Computed properties of Sn3Se2Te (P21/m)

This crystal was derived from Pb3Se2Te (P21/m; itself made from PbSe by substitution) by replacing Pb by Sn.

The geometry is from r2SCAN (our DFT code, 500 eV cutoff) under symmetry constraints. Values from PBEsol (our DFT code) and the machine-learned potential MACE-MPA-0 follow a separate relaxation.

Computing times, on virtual CPUs of a shared AMD EPYC server
Method | k-points | One run
r2SCAN (our DFT code) | 4×6×3 | 69 s on 1 CPU
r2SCAN (VASP) | 4×6×3 | not given
PBEsol (our DFT code) | 4×6×3 | 56 s on 1 CPU
TPSS (VASP) | 4×6×3 | not given
MACE-MPA-0 | n/a | under 1 s on 1 CPU
One run is the wall time to compute the 12-atom cell from scratch, at fixed geometry with those k-points, plus any analysis of its bands, orbitals and charges, which differs between methods.

Property | r2SCAN | PBEsol | MACE-MPA-0
Formation energy (eV/atom) | −0.354 | −0.391 | −0.388
Volume per atom (Å³) | 29.16 | 27.80 | 29.26
Bulk modulus (GPa) | n/a | 52 | 41
Shear modulus (GPa) | n/a | 31 | 20
Debye temperature from elasticity (K) | n/a | 241 | 194
Highest TO phonon at Γ (cm⁻¹) | 150 | 149 | 151

The polar vibrations of monochalcogenides of Ge, Sn or Pb are sensitive to the pseudopotential, the basis and, with a narrow gap or none, the k-mesh. Under one functional, two programs can differ on them by tens of cm⁻¹, and even on whether the cell is stable, so a difference between methods needn't come from the functional. At 0 K, r2SCAN finds it unstable, with imaginary vibration at the zone centre (down to 34i cm⁻¹), though PBEsol finds no imaginary vibration at the zone centre.

data_Sn3Se2Te
_symmetry_space_group_name_H-M 'P21/m'
_symmetry_Int_Tables_number 11
_cell_length_a 7.5
_cell_length_b 4.337
_cell_length_c 10.758
_cell_angle_alpha 90
_cell_angle_beta 90.15
_cell_angle_gamma 90
loop_
_atom_site_label
_atom_site_fract_x
_atom_site_fract_y
_atom_site_fract_z
Se1 0.0861 0.25 0.8158
Se2 0.7502 0.25 0.4995
Te1 0.4162 0.25 0.163
Sn1 0.7556 0.25 0.0014
Sn2 0.063 0.25 0.3348
Sn3 0.3967 0.25 0.6526